Trigonal PbAg2Se2 from first principles

This crystal was derived from SrAg2S2 (P-3m1) by replacing S by Se, then replacing Sr by Pb.

Structure relaxed by HSE06 in our DFT code. Also run on that structure: rSCAN (GPAW). Relaxed separately: r2SCAN (our DFT code) and the machine-learned potential PET-OMAD-S.

Computing times, on virtual CPUs of a shared Intel Xeon server
Method | k-points | One run
HSE06 (our DFT code) | 6×6×4 | 64 s on 2 CPUs
r2SCAN (our DFT code) | 6×6×4 | 43 s on 1 CPU
rSCAN (GPAW) | 6×6×4 | not given
DD-r2SCANH (our DFT code) | 4×4×2 | 51 s on 1 CPU
PET-OMAD-S | n/a | under 1 s on 1 CPU
One run is the wall time to compute the 5-atom cell from scratch, at fixed geometry with those k-points, plus any analysis of its bands, orbitals and charges, which differs between methods. One run of DD-r2SCANH (our DFT code) leaves out the run for its permittivity.

Spin-orbit coupling is left out of the properties listed below, though the crystal holds Pb.

The crystal is trigonal (P-3m1). Its primitive cell in fractional coordinates:
a, b, c = 4.43, 4.43, 7.293 Å; α, β, γ = 90°, 90°, 120°
Se 0.3333 0.6667 0.7614
Se 0.6667 0.3333 0.2386
Pb 0 0 0
Ag 0.3333 0.6667 0.3826
Ag 0.6667 0.3333 0.6174

Pb has 6 Se at 3.09 Å.

At 0 K, HSE06 finds no imaginary vibration at the zone centre, though BLYP in the program VASP finds it unstable, with imaginary vibration at the zone centre (down to 37i cm⁻¹).

Property | Method and value
Band gap (eV) | HSE06 gives 0.92, r2SCAN gives 0.62, rSCAN gives 0.53
Formation energy (eV/atom) | HSE06 gives −0.343, r2SCAN gives −0.332, PET-OMAD-S gives −0.227
Volume per atom (Å³) | HSE06 gives 24.79, r2SCAN gives 24.65, PET-OMAD-S gives 23.57
Bulk modulus (GPa) | PET-OMAD-S gives 58
Harmonic-mean electron mass (m_e) | r2SCAN gives 0.154
Shear modulus (GPa) | PET-OMAD-S gives 17
Debye temperature from elasticity (K) | PET-OMAD-S gives 168

In HSE06 the gap is indirect. VdW-DF2 in the program VASP disagrees on the volume per atom, giving 28.11 Å³. All-electron LDA in the program Elk disagrees on the band gap, giving 0.11 eV.